Relaxed structures: BaAg2TiSe4

Biaxial strain was applied to BaAg2TiSe4 in the (010) plane. Positive strain is tensile. Indices refer to the conventional cell of the ordered crystal (I222). The atoms and the rest of the lattice relaxed, so that the only stress is the imposed one.

BaAg2TiSe4 (I222), -1% biaxial strain in the (010) plane, relaxed in PBEsol (VASP):
{"group": "I222", "cell": {"a": 6.548, "b": 7.585, "c": 8.303}, "sites": [["Ag", "4j", 0, 0.5, 0.1691], ["Ba", "2a", 0, 0, 0], ["Se", "8k", 0.1894, 0.1972, 0.6694], ["Ti", "2c", 0, 0, 0.5]]}

BaAg2TiSe4 (I222), -2% biaxial strain in the (010) plane, relaxed in PBEsol (VASP):
{"group": "I222", "cell": {"a": 6.482, "b": 7.686, "c": 8.219}, "sites": [["Ag", "4j", 0, 0.5, 0.1702], ["Ba", "2a", 0, 0, 0], ["Se", "8k", 0.1895, 0.1966, 0.67], ["Ti", "2c", 0, 0, 0.5]]}

BaAg2TiSe4 (I222), -3% biaxial strain in the (010) plane, relaxed in PBEsol (VASP):
{"group": "I222", "cell": {"a": 6.416, "b": 7.79, "c": 8.135}, "sites": [["Ag", "4j", 0, 0.5, 0.1713], ["Ba", "2a", 0, 0, 0], ["Se", "8k", 0.1897, 0.1961, 0.6705], ["Ti", "2c", 0, 0, 0.5]]}

BaAg2TiSe4 (I222), -3% biaxial strain in the (010) plane, other dimensions held, relaxed in PBEsol (VASP):
{"group": "I222", "cell": {"a": 6.416, "b": 7.488, "c": 8.135}, "sites": [["Ag", "4j", 0, 0.5, 0.1706], ["Ba", "2a", 0, 0, 0], ["Se", "8k", 0.1877, 0.203, 0.6704], ["Ti", "2c", 0, 0, 0.5]]}
